Relaxed structures: ZrPdAg

Films of ZrPdAg with (11-20) faces were cut to different thicknesses. Each has the bulk's composition, and bare surfaces. The in-plane lattice was held at the bulk's, and all atoms relaxed.

ZrPdAg (P63/mmc), relaxed in PBEsol:
{"group": "P6_3/mmc", "cell": {"a": 4.72, "c": 5.47}, "sites": [["Ag", "2a", 0, 0, 0], ["Pd", "2d", "1/3", "2/3", 0.75], ["Zr", "2c", "1/3", "2/3", 0.25]]}

The (11-20) surface of ZrPdAg (P63/mmc), 4.7 Å film, relaxed in r2SCAN:
12
Lattice="5.5557 0 0 0 8.2234 0 0 0 15.36" pbc="T T F"
Ag 0 4.112 6.123
Ag 2.778 4.112 6.123
Pd 1.389 1.563 6.257
Pd 4.167 6.661 6.257
Zr 4.167 1.221 6.929
Zr 1.389 7.002 6.929
Zr 1.389 2.89 8.431
Zr 4.167 5.333 8.431
Pd 4.167 2.549 9.103
Pd 1.389 5.674 9.103
Ag 0 0 9.237
Ag 2.778 0 9.237

The (11-20) surface of ZrPdAg (P63/mmc), 4.7 Å film, relaxed in PBEsol:
12
Lattice="5.4704 0 0 0 8.1748 0 0 0 15.36" pbc="T T F"
Ag 0 4.087 6.201
Ag 2.735 4.087 6.201
Pd 1.368 1.548 6.28
Pd 4.103 6.627 6.28
Zr 4.103 1.231 6.894
Zr 1.368 6.944 6.894
Zr 1.368 2.856 8.466
Zr 4.103 5.319 8.466
Pd 4.103 2.54 9.08
Pd 1.368 5.635 9.08
Ag 0 0 9.158
Ag 2.735 0 9.158

The (11-20) surface of ZrPdAg (P63/mmc), 7.1 Å film, relaxed in r2SCAN:
18
Lattice="5.5557 0 0 0 8.2234 0 0 0 17.7199" pbc="T T F"
Zr 4.167 1.281 6.511
Pd 1.389 1.482 6.511
Pd 4.167 6.741 6.511
Zr 1.389 6.942 6.511
Ag 0 4.112 6.59
Ag 2.778 4.112 6.59
Ag 0 0 8.86
Ag 2.778 0 8.86
Pd 4.167 2.576 8.86
Zr 1.389 2.776 8.86
Zr 4.167 5.447 8.86
Pd 1.389 5.648 8.86
Ag 0 4.112 11.13
Ag 2.778 4.112 11.13
Zr 4.167 1.281 11.209
Pd 1.389 1.482 11.209
Pd 4.167 6.741 11.209
Zr 1.389 6.942 11.209

The (11-20) surface of ZrPdAg (P63/mmc), 7.1 Å film, relaxed in PBEsol:
18
Lattice="5.4704 0 0 0 8.1748 0 0 0 17.7199" pbc="T T F"
Zr 4.103 1.28 6.51
Pd 1.368 1.472 6.523
Pd 4.103 6.703 6.523
Zr 1.368 6.895 6.51
Ag 0 4.087 6.623
Ag 2.735 4.087 6.623
Ag 0 0 8.86
Ag 2.735 0 8.86
Pd 4.103 2.56 8.86
Zr 1.368 2.76 8.86
Zr 4.103 5.415 8.86
Pd 1.368 5.614 8.86
Ag 0 4.087 11.097
Ag 2.735 4.087 11.097
Zr 4.103 1.28 11.21
Pd 1.368 1.472 11.197
Pd 4.103 6.703 11.197
Zr 1.368 6.895 11.21

The (11-20) surface of ZrPdAg (P63/mmc), 9.4 Å film, relaxed in r2SCAN:
24
Lattice="5.5557 0 0 0 8.2234 0 0 0 20.0799" pbc="T T F"
Pd 1.389 1.459 6.474
Ag 0 4.112 6.488
Ag 2.778 4.112 6.488
Pd 4.167 6.764 6.474
Zr 4.167 1.294 6.571
Zr 1.389 6.929 6.571
Zr 1.389 2.781 8.768
Zr 4.167 5.443 8.768
Ag 0 0 8.913
Ag 2.778 0 8.913
Pd 4.167 2.638 8.868
Pd 1.389 5.585 8.868
Pd 1.389 1.474 11.211
Ag 0 4.112 11.167
Ag 2.778 4.112 11.167
Pd 4.167 6.75 11.211
Zr 4.167 1.331 11.312
Zr 1.389 6.892 11.312
Zr 1.389 2.818 13.509
Zr 4.167 5.406 13.509
Ag 0 0 13.592
Ag 2.778 0 13.592
Pd 4.167 2.652 13.606
Pd 1.389 5.571 13.606

The (11-20) surface of ZrPdAg (P63/mmc), 9.4 Å film, relaxed in PBEsol:
24
Lattice="5.4704 0 0 0 8.1748 0 0 0 20.0799" pbc="T T F"
Pd 1.368 1.45 6.512
Pd 4.103 6.724 6.512
Zr 4.103 1.297 6.552
Ag 0 4.087 6.558
Ag 2.735 4.087 6.558
Zr 1.368 6.878 6.552
Zr 1.368 2.759 8.809
Zr 4.103 5.415 8.809
Ag 0 0 8.888
Ag 2.735 0 8.888
Pd 4.103 2.634 8.855
Pd 1.368 5.541 8.855
Pd 1.368 1.453 11.224
Ag 0 4.087 11.192
Ag 2.735 4.087 11.192
Pd 4.103 6.721 11.224
Zr 4.103 1.328 11.271
Zr 1.368 6.847 11.271
Ag 0 0 13.522
Ag 2.735 0 13.522
Zr 1.368 2.791 13.528
Zr 4.103 5.384 13.528
Pd 4.103 2.637 13.568
Pd 1.368 5.538 13.568
